Relaxed structures: Ca3Ni7Si2

In Ca3Ni7Si2, one Ca atom in 9 (16-fold site) was replaced by Y or La. All runs used one cell of 36 atoms, in which the atoms and the lattice relaxed.

Ca3Ni7Si2 (C2/m), relaxed in PBEsol:
{"group": "C2/m", "cell": {"a": 8.863, "b": 5.123, "c": 8.13, "beta": 111.37}, "sites": [["Ca", "2a", 0, 0, 0], ["Ca", "4i", 0.1416, 0, 0.4249], ["Ni", "2d", 0, 0.5, 0.5], ["Ni", "4i", 0.0731, 0.5, 0.2307], ["Ni", "8j", 0.1714, 0.2559, 0.77], ["Si", "4i", 0.1681, 0.5, 0.0061]]}

Y substituting for Ca (16-fold site) in Ca3Ni7Si2 (C2/m), 1 in 9, relaxed in PBEsol:
36
Lattice="-2.5567 1.4761 7.5794 7.6639 -4.4248 -0.0028 7.6676 4.431 -0.0014" pbc="T T T"
Si 5.097 -2.943 0.044
Si 2.552 1.468 0.043
Si 7.672 1.486 0.042
Ni 3.793 -2.19 1.745
Ni 7.666 -0.038 1.736
Ni 3.869 2.236 1.737
Ni 6.423 -2.225 1.754
Ni 8.905 -2.227 1.757
Ni 2.522 -0.023 1.76
Ni 12.806 -0.019 1.752
Ni 6.385 2.257 1.758
Ni 8.949 2.258 1.759
Y 0 0 3.235
Ca 5.11 0.005 3.203
Ca 10.218 0.003 3.201
Ni 2.516 -1.453 3.792
Ni 7.664 -1.515 3.787
Ni 5.148 2.976 3.789
Ca 5.067 -2.925 4.358
Ca 7.665 1.433 4.37
Ca 2.596 1.501 4.371
Ni 6.411 -0.762 5.829
Ni 8.919 -0.761 5.837
Ni 1.291 -0.745 5.811
Ni 3.794 -0.743 5.836
Ni 0 1.497 5.811
Ni 5.122 1.512 5.838
Ni 10.208 1.517 5.835
Ni 3.869 3.685 5.831
Ni 6.371 3.683 5.81
Ca 5.105 -2.947 7.536
Si -0.006 0.004 7.54
Si 5.113 -0.006 7.538
Si 10.229 0.006 7.536
Ca 2.556 1.479 7.574
Ca 7.665 1.478 7.572

Y substituting for Ca (16-fold site) in Ca3Ni7Si2 (C2/m), 1 in 9, relaxed in r2SCAN:
36
Lattice="-2.5773 1.488 7.594 7.7235 -4.4591 -0.0039 7.7293 4.4692 -0.0019" pbc="T T T"
Si 5.135 -2.964 0.053
Si 2.571 1.481 0.052
Si 7.732 1.502 0.05
Ni 3.816 -2.203 1.735
Ni 6.479 -2.24 1.743
Ni 8.97 -2.242 1.748
Ni 7.727 -0.044 1.722
Ni 12.908 -0.022 1.741
Ni 3.907 2.259 1.724
Ni 6.432 2.281 1.75
Ni 9.024 2.283 1.748
Ni 2.54 -0.029 1.75
Ca 5.15 0.007 3.215
Ca 10.298 0.005 3.213
Y 0 0 3.252
Ni 2.535 -1.463 3.8
Ni 7.724 -1.527 3.793
Ni 5.19 3.002 3.795
Ca 5.104 -2.947 4.357
Ca 7.726 1.444 4.37
Ca 2.618 1.515 4.372
Ni 1.305 -0.753 5.833
Ni -0.001 1.515 5.834
Ni 6.417 3.712 5.832
Ni 3.818 -0.751 5.861
Ni 6.467 -0.77 5.851
Ni 8.983 -0.768 5.862
Ni 5.162 1.533 5.864
Ni 10.289 1.539 5.859
Ni 3.906 3.713 5.853
Ca 5.144 -2.97 7.55
Si -0.007 0.004 7.545
Si 5.154 -0.006 7.542
Si 10.312 0.008 7.54
Ca 2.576 1.492 7.588
Ca 7.725 1.492 7.586

Y substituting for Ca (16-fold site) in Ca3Ni7Si2 (C2/m), 1 in 9, relaxed in HSE06:
36
Lattice="-2.6016 1.502 7.5576 7.7857 -4.4951 -0.0086 7.7959 4.5127 -0.0043" pbc="T T T"
Si 5.174 -2.987 0.045
Si 2.585 1.491 0.046
Si 7.797 1.528 0.042
Ni 6.529 -2.266 1.707
Ni 9.044 -2.269 1.716
Ni 3.851 -2.223 1.7
Ni 2.553 -0.022 1.719
Ni 7.791 -0.033 1.675
Ni 13.022 -0.009 1.702
Ni 3.934 2.277 1.679
Ni 6.498 2.31 1.72
Ni 9.091 2.312 1.714
Y -0.001 0.001 3.233
Ca 5.193 0.012 3.191
Ca 10.381 0.01 3.186
Ni 2.543 -1.468 3.781
Ni 7.786 -1.547 3.769
Ni 5.243 3.038 3.773
Ca 5.139 -2.967 4.331
Ca 7.789 1.458 4.348
Ca 2.642 1.534 4.353
Ni 1.303 -0.752 5.827
Ni 6.509 -0.772 5.84
Ni -0.004 1.52 5.826
Ni 3.933 3.757 5.844
Ni 6.477 3.756 5.821
Ni 9.062 -0.768 5.865
Ni 3.851 -0.749 5.858
Ni 5.206 1.544 5.869
Ni 10.37 1.552 5.854
Ca 5.181 -2.992 7.504
Si -0.011 0.007 7.514
Si 5.198 -0.009 7.51
Si 10.403 0.016 7.505
Ca 2.595 1.508 7.547
Ca 7.787 1.512 7.543

La substituting for Ca (16-fold site) in Ca3Ni7Si2 (C2/m), 1 in 9, relaxed in PBEsol:
36
Lattice="-2.5604 1.4782 7.6101 7.6767 -4.4321 -0.002 7.68 4.4379 -0.001" pbc="T T T"
Si 5.119 -2.955 0.049
Si 2.555 1.482 0.048
Si 7.674 1.484 0.047
Ni 3.805 -2.197 1.748
Ni 6.425 -2.201 1.75
Ni 2.558 -0.027 1.747
Ni 7.674 -0.034 1.747
Ni 12.798 -0.026 1.749
Ni 3.87 2.241 1.748
Ni 8.983 2.236 1.746
Ni 8.933 -2.197 1.753
Ni 6.372 2.233 1.754
La 0.003 -0.002 3.232
Ca 5.117 0.006 3.222
Ca 10.233 0.003 3.221
Ni 2.549 -1.472 3.809
Ni 7.677 -1.485 3.81
Ni 5.128 2.964 3.811
Ca 5.068 -2.926 4.371
Ca 7.679 1.426 4.396
Ca 2.607 1.507 4.397
Ni 1.305 -0.754 5.858
Ni 6.422 -0.763 5.857
Ni 8.933 -0.762 5.865
Ni 3.803 -0.746 5.863
Ni 0 1.511 5.857
Ni 5.13 1.514 5.866
Ni 10.228 1.518 5.862
Ni 3.875 3.689 5.858
Ni 6.371 3.682 5.856
Ca 5.118 -2.955 7.541
Si -0.004 0.002 7.564
Si 5.121 -0.004 7.566
Si 10.244 0.005 7.565
Ca 2.557 1.479 7.606
Ca 7.678 1.484 7.605

La substituting for Ca (16-fold site) in Ca3Ni7Si2 (C2/m), 1 in 9, relaxed in r2SCAN:
36
Lattice="-2.5822 1.4908 7.6262 7.7391 -4.4682 -0.0034 7.745 4.4784 -0.0017" pbc="T T T"
Si 5.161 -2.98 0.058
Si 2.576 1.5 0.058
Si 7.734 1.498 0.057
Ni 3.83 -2.211 1.738
Ni 6.482 -2.212 1.737
Ni 9.002 -2.208 1.742
Ni 2.582 -0.033 1.733
Ni 7.737 -0.039 1.736
Ni 12.902 -0.029 1.735
Ni 3.908 2.266 1.737
Ni 6.418 2.255 1.744
Ni 9.065 2.259 1.731
Ca 5.159 0.008 3.235
Ca 10.318 0.007 3.233
La 0.003 -0.002 3.254
Ni 2.573 -1.485 3.816
Ni 7.74 -1.492 3.817
Ni 5.168 2.99 3.819
Ca 5.105 -2.948 4.372
Ca 7.742 1.438 4.396
Ca 2.632 1.523 4.398
Ni 1.322 -0.763 5.884
Ni 3.828 -0.755 5.888
Ni 6.48 -0.77 5.88
Ni 9.001 -0.768 5.891
Ni 0 1.533 5.887
Ni 5.171 1.536 5.892
Ni 10.313 1.541 5.887
Ni 3.913 3.719 5.881
Ni 6.418 3.712 5.885
Ca 5.16 -2.979 7.557
Si -0.003 0.001 7.569
Si 5.164 -0.003 7.57
Si 10.33 0.008 7.569
Ca 2.577 1.493 7.62
Ca 7.741 1.501 7.619

La substituting for Ca (16-fold site) in Ca3Ni7Si2 (C2/m), 1 in 9, relaxed in HSE06:
36
Lattice="-2.6074 1.5054 7.5827 7.8055 -4.5065 -0.0074 7.8166 4.5256 -0.0037" pbc="T T T"
Si 7.802 1.525 0.048
Si 5.204 -3.005 0.05
Si 2.591 1.513 0.052
Ni 3.866 -2.232 1.698
Ni 6.537 -2.242 1.7
Ni 9.084 -2.236 1.711
Ni 2.595 -0.024 1.699
Ni 7.806 -0.03 1.688
Ni 13.027 -0.014 1.696
Ni 3.94 2.287 1.692
Ni 6.49 2.284 1.715
Ni 9.135 2.29 1.696
La 0.001 -0.001 3.223
Ca 5.205 0.015 3.207
Ca 10.406 0.011 3.203
Ni 2.581 -1.49 3.794
Ni 7.806 -1.513 3.791
Ni 5.225 3.028 3.795
Ca 5.136 -2.965 4.338
Ca 7.81 1.445 4.374
Ca 2.665 1.546 4.377
Ni 1.318 -0.761 5.875
Ni 3.863 -0.751 5.881
Ni 6.526 -0.774 5.863
Ni 9.086 -0.769 5.89
Ni -0.001 1.536 5.874
Ni 5.22 1.548 5.894
Ni 10.398 1.556 5.877
Ni 3.944 3.767 5.867
Ni 6.486 3.759 5.87
Ca 5.201 -3.003 7.495
Si -0.01 0.006 7.535
Si 5.213 -0.007 7.533
Si 10.43 0.015 7.529
Ca 2.597 1.509 7.574
Ca 7.808 1.522 7.571
